Relaxed structures: KInS2

In KInS2, every K atom was replaced by Rb or Cs. Each began in the structure of KInS2, and the atoms and the lattice relaxed within its symmetry.

KInS2 (I-42d), relaxed in PBEsol (VASP):
{"group": "I-42d", "cell": {"a": 7.168, "c": 8.817}, "sites": [["In", "4b", 0, 0, 0.5], ["K", "4a", 0, 0, 0], ["S", "8d", 0.1788, 0.25, 0.625]]}

RbInS2 (I-42d), held on the lattice of KInS2, relaxed in PBEsol (VASP):
{"group": "I-42d", "cell": {"a": 7.168, "c": 8.816}, "sites": [["In", "4b", 0, 0, 0.5], ["Rb", "4a", 0, 0, 0], ["S", "8d", 0.1728, 0.25, 0.625]]}
